Relaxed structures: TiMoS2Se2

The amount of As in TiMoS2Se2 was varied, by putting it in place of one S atom (next to 3 Mo) in cells of 24 and 12 atoms. In each cell the atoms and the lattice relaxed.

TiMoS2Se2 (P3m1), relaxed in LDA (GPAW):
{"group": "P3m1", "cell": {"a": 3.251, "c": 12.087}, "sites": [["Mo", "1c", "2/3", "1/3", 0.7547], ["S", "1a", 0, 0, 0.8774], ["S", "1c", "2/3", "1/3", 0.3768], ["Se", "1a", 0, 0, 0.6164], ["Se", "1c", "2/3", "1/3", 0.1175], ["Ti", "1a", 0, 0, 0.2572]]}

As substituting for S (next to 3 Mo) in TiMoS2Se2 (P3m1), 12.5% As, relaxed in r2SCAN+D3(BJ) (VASP):
{"group": "P3m1", "cell": {"a": 6.673, "c": 12.318}, "sites": [["As", "1c", "2/3", "1/3", 0.8858], ["Mo", "1a", 0, 0, 0.7563], ["Mo", "3d", 0.0046, 0.5023, 0.7556], ["S", "1a", 0, 0, 0.3712], ["S", "3d", 0.0009, 0.5005, 0.372], ["S", "3d", 0.1669, 0.3338, 0.8745], ["Se", "1a", 0, 0, 0.1182], ["Se", "1c", "2/3", "1/3", 0.624], ["Se", "3d", 0.1652, 0.3305, 0.6199], ["Se", "3d", 0.5007, 0.0013, 0.1191], ["Ti", "1c", "2/3", "1/3", 0.2575], ["Ti", "3d", 0.1666, 0.3332, 0.2545]]}

As substituting for S (next to 3 Mo) in TiMoS2Se2 (P3m1), 12.5% As, relaxed in rev-vdW-DF2 (Quantum ESPRESSO):
{"group": "P3m1", "cell": {"a": 6.668, "c": 12.343}, "sites": [["As", "1c", "2/3", "1/3", 0.8883], ["Mo", "1a", 0, 0, 0.7561], ["Mo", "3d", 0.005, 0.5025, 0.7556], ["S", "1a", 0, 0, 0.3718], ["S", "3d", 0.0013, 0.5006, 0.3728], ["S", "3d", 0.1669, 0.3337, 0.8753], ["Se", "1a", 0, 0, 0.1169], ["Se", "1c", "2/3", "1/3", 0.6231], ["Se", "3d", 0.1654, 0.3308, 0.6186], ["Se", "3d", 0.5009, 0.0018, 0.1181], ["Ti", "1c", "2/3", "1/3", 0.2587], ["Ti", "3d", 0.1665, 0.3331, 0.2547]]}

As substituting for S (next to 3 Mo) in TiMoS2Se2 (P3m1), 25% As, relaxed in r2SCAN+D3(BJ) (VASP):
12
Lattice="3.3425 0 0 -1.6712 2.8947 0 0 0 24.7316" pbc="T T T"
Se 1.671 0.965 1.502
Ti 0 0 3.182
S 1.671 0.965 4.618
Se 0 0 7.661
Mo 1.671 0.965 9.328
As 0 0 10.937
Se 1.671 0.965 13.839
Ti 0 0 15.514
S 1.671 0.965 16.948
Se 0 0 20.021
Mo 1.671 0.965 21.68
S 0 0 23.16

As substituting for S (next to 3 Mo) in TiMoS2Se2 (P3m1), 25% As, relaxed in rev-vdW-DF2 (Quantum ESPRESSO):
12
Lattice="3.3296 0 0 -1.6648 2.8835 0 0 0 24.8564" pbc="T T T"
Se 1.665 0.961 1.481
Ti 0 0 3.183
S 1.665 0.961 4.63
Se 0 0 7.667
Mo 1.665 0.961 9.347
As 0 0 11.039
Se 1.665 0.961 13.917
Ti 0 0 15.618
S 1.665 0.961 17.06
Se 0 0 20.113
Mo 1.665 0.961 21.794
S 0 0 23.289

As substituting for S (next to 3 Mo) in TiMoS2Se2 (P3m1), 25% As, relaxed in LDA (GPAW):
12
Lattice="3.2659 0 0 -1.6329 2.8283 0 0 0 24.084" pbc="T T T"
Se 1.633 0.943 1.401
Ti 0 0 3.085
S 1.633 0.943 4.522
Se 0 0 7.392
Mo 1.633 0.943 9.05
As 0 0 10.733
Se 1.633 0.943 13.446
Ti 0 0 15.133
S 1.633 0.943 16.561
Se 0 0 19.457
Mo 1.633 0.943 21.123
S 0 0 22.602
